Relaxed structures: MgScPtAu

Films of MgScPtAu with (110) faces were cut to different thicknesses. Each has the bulk's composition, and bare surfaces. The in-plane lattice was held at the bulk's, and all atoms relaxed.

MgScPtAu (F-43m), relaxed in r2SCAN+SOC:
{"group": "F-43m", "cell": {"a": 6.53}, "sites": [["Au", "4d", 0.25, 0.25, 0.75], ["Mg", "4b", 0, 0, 0.5], ["Pt", "4c", 0.25, 0.25, 0.25], ["Sc", "4a", 0, 0, 0]]}

The (110) surface of MgScPtAu (F-43m), 4.6 Å film, relaxed in r2SCAN:
8
Lattice="6.5401 0 0 0 4.6246 0 0 0 15.2993" pbc="T T F"
Mg 6.496 2.312 6.398
Au 1.635 0 6.469
Sc 3.322 2.312 6.583
Pt 4.898 0 6.758
Pt 1.628 2.312 8.541
Sc 0.051 0 8.716
Au 4.905 2.312 8.83
Mg 3.226 0 8.901

The (110) surface of MgScPtAu (F-43m), 4.6 Å film, relaxed in PBEsol:
8
Lattice="6.5009 0 0 0 4.5969 0 0 0 15.2993" pbc="T T F"
Mg 6.455 2.298 6.373
Au 1.639 0 6.509
Sc 3.302 2.298 6.577
Pt 4.856 0 6.775
Pt 1.606 2.298 8.525
Sc 0.051 0 8.722
Au 4.889 2.298 8.79
Mg 3.205 0 8.926

The (110) surface of MgScPtAu (F-43m), 4.6 Å film, relaxed in r2SCAN+SOC:
8
Lattice="6.5304 0 0 0 4.6177 0 0 0 15.2993" pbc="T T F"
Mg 6.487 2.309 6.404
Au 1.634 0 6.511
Sc 3.312 2.309 6.55
Pt 4.894 0 6.773
Pt 1.629 2.309 8.527
Sc 0.047 0 8.749
Au 4.899 2.309 8.788
Mg 3.221 0 8.895

The (110) surface of MgScPtAu (F-43m), 6.9 Å film, relaxed in r2SCAN:
12
Lattice="6.5401 0 0 0 4.6246 0 0 0 17.5986" pbc="T T F"
Mg 6.504 2.312 6.379
Au 1.597 0 6.532
Sc 3.288 2.312 6.568
Pt 4.93 0 6.703
Sc 0.019 0 8.799
Mg 3.253 0 8.799
Pt 1.635 2.312 8.799
Au 4.966 2.312 8.799
Pt 4.93 0 10.896
Sc 3.288 2.312 11.031
Au 1.597 0 11.066
Mg 6.504 2.312 11.219

The (110) surface of MgScPtAu (F-43m), 6.9 Å film, relaxed in PBEsol:
12
Lattice="6.5009 0 0 0 4.5969 0 0 0 17.5986" pbc="T T F"
Mg 6.467 2.298 6.373
Au 1.594 0 6.558
Sc 3.271 2.298 6.581
Pt 4.897 0 6.71
Sc 0.014 0 8.799
Mg 3.231 0 8.799
Pt 1.615 2.298 8.799
Au 4.936 2.298 8.799
Pt 4.897 0 10.888
Au 1.594 0 11.041
Sc 3.271 2.298 11.018
Mg 6.467 2.298 11.225

The (110) surface of MgScPtAu (F-43m), 6.9 Å film, relaxed in r2SCAN+SOC:
12
Lattice="6.5304 0 0 0 4.6177 0 0 0 17.5986" pbc="T T F"
Mg 6.498 2.309 6.38
Au 1.604 0 6.555
Sc 3.286 2.309 6.565
Pt 4.916 0 6.704
Sc 0.014 0 8.799
Mg 3.247 0 8.799
Pt 1.624 2.309 8.799
Au 4.957 2.309 8.799
Pt 4.916 0 10.894
Au 1.604 0 11.043
Sc 3.286 2.309 11.034
Mg 6.498 2.309 11.218

The (110) surface of MgScPtAu (F-43m), 9.2 Å film, relaxed in r2SCAN:
16
Lattice="6.5401 0 0 0 4.6246 0 0 0 19.898" pbc="T T F"
Mg 6.502 2.312 6.418
Au 1.62 0 6.521
Sc 3.295 2.312 6.544
Pt 4.898 0 6.703
Sc 0.009 0 8.78
Mg 3.264 0 8.8
Pt 1.648 2.312 8.778
Au 4.924 2.312 8.815
Au 1.653 0 11.083
Pt 4.919 0 11.12
Sc 3.279 2.312 11.118
Mg 6.534 2.312 11.098
Pt 1.628 2.312 13.195
Sc 0.025 0 13.354
Au 4.89 2.312 13.377
Mg 3.232 0 13.48

The (110) surface of MgScPtAu (F-43m), 9.2 Å film, relaxed in PBEsol:
16
Lattice="6.5009 0 0 0 4.5969 0 0 0 19.898" pbc="T T F"
Mg 6.468 2.298 6.413
Sc 3.28 2.298 6.547
Au 1.62 0 6.572
Pt 4.868 0 6.724
Sc 0.004 0 8.803
Mg 3.243 0 8.82
Pt 1.627 2.298 8.766
Au 4.895 2.298 8.802
Au 1.645 0 11.096
Pt 4.877 0 11.132
Sc 3.254 2.298 11.095
Mg 6.493 2.298 11.078
Pt 1.617 2.298 13.174
Au 4.87 2.298 13.326
Sc 0.03 0 13.351
Mg 3.217 0 13.484

The (110) surface of MgScPtAu (F-43m), 9.2 Å film, relaxed in r2SCAN+SOC:
16
Lattice="6.5304 0 0 0 4.6177 0 0 0 19.898" pbc="T T F"
Mg 6.495 2.309 6.424
Sc 3.294 2.309 6.535
Au 1.621 0 6.562
Pt 4.893 0 6.711
Sc 0.004 0 8.799
Mg 3.259 0 8.808
Pt 1.641 2.309 8.772
Au 4.913 2.309 8.81
Au 1.648 0 11.088
Pt 4.907 0 11.126
Sc 3.269 2.309 11.099
Mg 6.525 2.309 11.09
Pt 1.628 2.309 13.187
Au 4.887 2.309 13.336
Sc 0.028 0 13.363
Mg 3.23 0 13.474

The (110) surface of MgScPtAu (F-43m), 11.5 Å film, relaxed in r2SCAN:
20
Lattice="6.5401 0 0 0 4.6246 0 0 0 22.1973" pbc="T T F"
Mg 6.505 2.312 6.395
Au 1.62 0 6.511
Sc 3.294 2.312 6.523
Pt 4.889 0 6.694
Sc 0.014 0 8.76
Mg 3.26 0 8.813
Pt 1.646 2.312 8.762
Au 4.924 2.312 8.801
Au 1.608 0 11.099
Pt 4.943 0 11.099
Mg 0.013 2.312 11.099
Sc 3.263 2.312 11.099
Sc 0.014 0 13.438
Mg 3.26 0 13.384
Pt 1.646 2.312 13.435
Au 4.924 2.312 13.396
Pt 4.889 0 15.504
Au 1.62 0 15.686
Sc 3.294 2.312 15.674
Mg 6.505 2.312 15.802

The (110) surface of MgScPtAu (F-43m), 11.5 Å film, relaxed in PBEsol:
20
Lattice="6.5009 0 0 0 4.5969 0 0 0 22.1973" pbc="T T F"
Mg 6.468 2.298 6.405
Sc 3.278 2.298 6.54
Au 1.625 0 6.561
Pt 4.854 0 6.719
Sc 0.01 0 8.777
Mg 3.24 0 8.836
Pt 1.63 2.298 8.766
Au 4.893 2.298 8.806
Au 1.597 0 11.099
Pt 4.91 0 11.099
Mg 0.013 2.298 11.099
Sc 3.243 2.298 11.099
Sc 0.01 0 13.42
Mg 3.24 0 13.361
Pt 1.63 2.298 13.432
Au 4.893 2.298 13.391
Pt 4.854 0 15.478
Au 1.625 0 15.636
Sc 3.278 2.298 15.657
Mg 6.468 2.298 15.792

The (110) surface of MgScPtAu (F-43m), 11.5 Å film, relaxed in r2SCAN+SOC:
20
Lattice="6.5304 0 0 0 4.6177 0 0 0 22.1973" pbc="T T F"
Mg 6.497 2.309 6.42
Au 1.635 0 6.547
Sc 3.295 2.309 6.518
Pt 4.873 0 6.703
Sc 0.008 0 8.775
Mg 3.258 0 8.823
Pt 1.648 2.309 8.767
Au 4.908 2.309 8.807
Au 1.609 0 11.099
Pt 4.922 0 11.099
Mg 0.008 2.309 11.099
Sc 3.256 2.309 11.099
Sc 0.008 0 13.423
Mg 3.258 0 13.375
Pt 1.648 2.309 13.43
Au 4.908 2.309 13.39
Pt 4.873 0 15.494
Au 1.635 0 15.65
Sc 3.295 2.309 15.68
Mg 6.497 2.309 15.777
